Relaxed structures: WMoS2Se2

In a sheet of WMoS2Se2, one Se atom in 12 (next to 1 Mo and 2 W) was replaced by P, As or Bi. All runs used one cell of 36 atoms, in which the atoms and the in-plane lattice relaxed.

A sheet of WMoS2Se2, relaxed in PBE:
36
Lattice="9.7585 5.6348 0 -9.7585 5.6348 0 0 0 16.2454" pbc="T T F"
Se -1.626 0.94 6.506
Se 1.626 0.94 6.506
Se -6.506 3.756 6.502
Se -3.253 3.756 6.502
Se 0 3.756 6.502
Se 3.253 3.756 6.502
Se 6.506 3.756 6.502
Se -4.879 6.575 6.506
Se -1.626 6.575 6.506
Se 1.626 6.575 6.506
Se 4.879 6.575 6.506
Se 0 9.391 6.502
Mo -4.879 2.823 8.208
Mo -1.626 2.823 8.208
Mo 1.626 2.823 8.208
Mo 4.879 2.823 8.208
W -6.506 5.628 8.216
W -3.253 5.628 8.216
W 0 5.628 8.216
W 3.253 5.628 8.216
W 6.506 5.628 8.216
Mo -1.626 8.458 8.208
Mo 1.626 8.458 8.208
W 0 11.263 8.216
S -6.506 3.759 9.743
S -3.253 3.759 9.743
S 0 3.759 9.743
S 3.253 3.759 9.743
S 6.506 3.759 9.743
S -8.132 6.572 9.744
S -4.879 6.572 9.744
S -1.626 6.572 9.744
S 1.626 6.572 9.744
S 4.879 6.572 9.744
S 8.132 6.572 9.744
S 0 9.394 9.743

P substituting for Se (next to 1 Mo and 2 W) in a sheet of WMoS2Se2, 1 in 12, relaxed in r2SCAN:
36
Lattice="9.753 5.6307 0 -9.753 5.6307 0 0 0 16.2454" pbc="T T F"
Se -1.596 0.937 6.525
Se 0.011 3.729 6.516
Se 3.24 3.729 6.516
Se -6.516 3.778 6.515
Se -3.26 3.761 6.505
Se 6.511 3.761 6.505
Se -4.906 6.568 6.525
Se -1.622 6.566 6.512
Se 1.626 6.564 6.516
Se 4.873 6.566 6.512
Se 0.014 9.408 6.515
P 1.626 0.945 6.649
Mo -4.881 2.823 8.196
Mo -1.64 2.828 8.198
Mo 1.626 2.796 8.223
Mo 4.891 2.828 8.198
W -9.716 5.634 8.229
W -6.539 5.634 8.229
W -3.256 5.631 8.204
W 0.003 5.612 8.205
W 3.248 5.612 8.205
W 6.507 5.631 8.204
Mo -1.621 8.453 8.196
Mo 1.626 8.451 8.202
S -1.626 0.944 9.72
S -3.262 3.767 9.719
S -0.018 3.754 9.726
S 3.269 3.754 9.726
S 6.513 3.767 9.719
S -4.876 6.575 9.72
S -1.623 6.563 9.71
S 1.625 6.559 9.716
S 4.874 6.563 9.71
S 0.003 9.376 9.729
S 3.248 9.376 9.729
S 1.626 0.94 9.785

P substituting for Se (next to 1 Mo and 2 W) in a sheet of WMoS2Se2, 1 in 12, relaxed in PBE:
36
Lattice="9.7644 5.6369 0 -9.7644 5.6369 0 0 0 16.2454" pbc="T T F"
Se -1.598 0.941 6.508
Se 0.013 3.73 6.502
Se 3.242 3.73 6.502
Se -6.525 3.782 6.501
Se -3.263 3.762 6.491
Se 6.518 3.762 6.491
Se -4.912 6.578 6.508
Se -1.626 6.575 6.496
Se 1.627 6.571 6.498
Se 4.88 6.575 6.496
Se 0.016 9.419 6.501
P 1.627 0.945 6.638
Mo -4.89 2.826 8.198
Mo -1.639 2.83 8.201
Mo 1.627 2.797 8.227
Mo 4.894 2.83 8.201
W -9.733 5.644 8.232
W -6.541 5.644 8.232
W -3.261 5.636 8.206
W 0.001 5.62 8.207
W 3.254 5.62 8.207
W 6.515 5.636 8.206
Mo -1.62 8.463 8.198
Mo 1.627 8.456 8.203
S -1.63 0.948 9.735
S -3.265 3.767 9.73
S -0.017 3.757 9.738
S 3.272 3.757 9.738
S 6.52 3.767 9.73
S -4.879 6.585 9.735
S -1.626 6.573 9.722
S 1.627 6.566 9.729
S 4.881 6.573 9.722
S 0.005 9.385 9.739
S 3.25 9.385 9.739
S 1.627 0.941 9.799

As substituting for Se (next to 1 Mo and 2 W) in a sheet of WMoS2Se2, 1 in 12, relaxed in r2SCAN:
36
Lattice="9.7705 5.6417 0 -9.7705 5.6417 0 0 0 16.2454" pbc="T T F"
Se -1.607 0.938 6.534
As 1.628 0.949 6.489
Se 0.004 3.746 6.522
Se 3.253 3.746 6.522
Se -6.523 3.776 6.522
Se -3.266 3.769 6.517
Se 6.523 3.769 6.517
Se -4.907 6.58 6.534
Se -1.626 6.578 6.525
Se 1.628 6.579 6.528
Se 4.883 6.578 6.525
Se 0.009 9.417 6.522
Mo -4.888 2.826 8.206
Mo -1.644 2.834 8.205
Mo 1.628 2.821 8.217
Mo 4.901 2.834 8.205
W -9.746 5.632 8.229
W -6.538 5.632 8.229
W -3.259 5.641 8.213
W 0.003 5.627 8.215
W 3.254 5.627 8.215
W 6.516 5.641 8.213
Mo -1.626 8.468 8.206
Mo 1.628 8.471 8.208
S -1.626 0.943 9.72
S 1.628 0.944 9.743
S -3.266 3.773 9.723
S -0.017 3.762 9.725
S 3.274 3.762 9.725
S 6.522 3.773 9.723
S -4.888 6.585 9.72
S -1.626 6.576 9.718
S 1.628 6.575 9.721
S 4.883 6.576 9.718
S 0.001 9.394 9.731
S 3.256 9.394 9.731

As substituting for Se (next to 1 Mo and 2 W) in a sheet of WMoS2Se2, 1 in 12, relaxed in PBE:
36
Lattice="9.7509 5.6299 0 -9.7509 5.6299 0 0 0 16.2454" pbc="T T F"
As 1.625 0.943 6.441
Se -1.604 0.938 6.51
Se 0.012 3.734 6.503
Se 3.239 3.734 6.503
Se -6.512 3.773 6.503
Se -3.252 3.753 6.498
Se -4.896 6.568 6.51
Se -1.624 6.568 6.499
Se 1.625 6.567 6.504
Se 4.875 6.568 6.499
Se -3.248 9.383 6.498
Se 0.011 9.403 6.503
Mo -4.881 2.821 8.204
Mo -1.628 2.823 8.208
Mo 1.625 2.801 8.222
Mo 4.878 2.823 8.208
W -9.73 5.633 8.23
W -6.522 5.633 8.23
W -3.251 5.626 8.212
W -0.003 5.619 8.213
W 3.253 5.619 8.213
W 6.501 5.626 8.212
Mo -1.62 8.45 8.204
Mo 1.625 8.451 8.208
S -1.63 0.941 9.747
S -3.255 3.757 9.741
S -0.007 3.757 9.75
S 3.257 3.757 9.75
S 6.505 3.757 9.741
S -4.871 6.571 9.747
S -1.625 6.566 9.743
S 1.625 6.562 9.741
S 4.876 6.566 9.743
S 0.002 9.379 9.75
S 3.248 9.379 9.75
S 1.625 0.938 9.772

Bi substituting for Se (next to 1 Mo and 2 W) in a sheet of WMoS2Se2, 1 in 12, spin-polarized, relaxed in r2SCAN:
36
Lattice="9.7245 5.645 0 -9.7245 5.645 0 0 0 16.2454" pbc="T T F"
Bi 1.621 0.976 6.037
Se -1.585 0.938 6.538
Se -3.245 3.766 6.529
Se -0.003 3.784 6.516
Se 3.245 3.784 6.516
Se 6.487 3.766 6.529
Se -4.898 6.583 6.538
Se -1.63 6.584 6.537
Se 1.621 6.587 6.546
Se 4.872 6.584 6.537
Se 0.013 9.395 6.53
Se 3.229 9.395 6.53
Mo -4.859 2.822 8.221
Mo -1.608 2.838 8.21
Mo 4.85 2.838 8.21
Mo 1.621 2.852 8.207
W -6.527 5.608 8.242
W -3.253 5.636 8.227
W -0.006 5.641 8.234
W 3.248 5.641 8.234
W 6.495 5.636 8.227
Mo -1.624 8.467 8.221
Mo 1.621 8.473 8.228
W 0.044 11.253 8.242
S -1.597 0.934 9.736
S 1.621 0.954 9.729
S -3.237 3.767 9.737
S -0.005 3.771 9.744
S 3.246 3.771 9.744
S 6.478 3.767 9.737
S -4.886 6.579 9.736
S -1.635 6.578 9.747
S 4.877 6.578 9.747
S -6.475 3.76 9.759
S 1.621 6.578 9.751
S -0.008 9.405 9.759

Bi substituting for Se (next to 1 Mo and 2 W) in a sheet of WMoS2Se2, 1 in 12, spin-polarized, relaxed in PBE:
36
Lattice="9.7362 5.6512 0 -9.7362 5.6512 0 0 0 16.2454" pbc="T T F"
Bi 1.623 0.973 6.01
Se -1.588 0.942 6.523
Se -3.25 3.769 6.516
Se -0.003 3.786 6.501
Se 3.248 3.786 6.501
Se -4.903 6.593 6.523
Se -1.632 6.593 6.522
Se 1.623 6.595 6.531
Se 4.878 6.593 6.522
Se -3.241 9.42 6.516
Se 0.012 9.402 6.516
Se 3.234 9.402 6.516
Mo -4.865 2.824 8.224
Mo -1.61 2.84 8.213
Mo 4.855 2.84 8.213
Mo 1.623 2.851 8.209
W -6.537 5.617 8.243
W -3.258 5.644 8.231
W -0.006 5.648 8.237
W 3.252 5.648 8.237
W 6.503 5.644 8.231
Mo -1.626 8.475 8.224
Mo 1.623 8.482 8.23
W 0.046 11.268 8.243
S -1.597 0.937 9.748
S 1.623 0.958 9.746
S -3.24 3.769 9.749
S 6.485 3.769 9.749
S -4.894 6.588 9.748
S -6.483 3.764 9.769
S -0.003 3.773 9.756
S 3.248 3.773 9.756
S -1.637 6.587 9.761
S 1.623 6.588 9.765
S 4.883 6.587 9.761
S -0.008 9.415 9.769
